Relaxed structures: PbRu2SnO6

Hydrostatic pressure was applied to PbRu2SnO6. The atoms and the lattice relaxed at each pressure.

PbRu2SnO6 (P4/mmm), at 2 GPa, relaxed in LDA (VASP):
{"group": "P4/mmm", "cell": {"a": 3.88, "c": 7.708}, "sites": [["O", "1a", 0, 0, 0], ["O", "1b", 0, 0, 0.5], ["O", "4i", 0, 0.5, 0.2415], ["Pb", "1d", 0.5, 0.5, 0.5], ["Ru", "2g", 0, 0, 0.2496], ["Sn", "1c", 0.5, 0.5, 0]]}

PbRu2SnO6 (P4/mmm), at 4 GPa, relaxed in LDA (VASP):
{"group": "P4/mmm", "cell": {"a": 3.868, "c": 7.687}, "sites": [["O", "1a", 0, 0, 0], ["O", "1b", 0, 0, 0.5], ["O", "4i", 0, 0.5, 0.2413], ["Pb", "1d", 0.5, 0.5, 0.5], ["Ru", "2g", 0, 0, 0.2496], ["Sn", "1c", 0.5, 0.5, 0]]}

PbRu2SnO6 (P4/mmm), at 8 GPa, relaxed in LDA (VASP):
{"group": "P4/mmm", "cell": {"a": 3.847, "c": 7.65}, "sites": [["O", "1a", 0, 0, 0], ["O", "1b", 0, 0, 0.5], ["O", "4i", 0, 0.5, 0.2409], ["Pb", "1d", 0.5, 0.5, 0.5], ["Ru", "2g", 0, 0, 0.2497], ["Sn", "1c", 0.5, 0.5, 0]]}
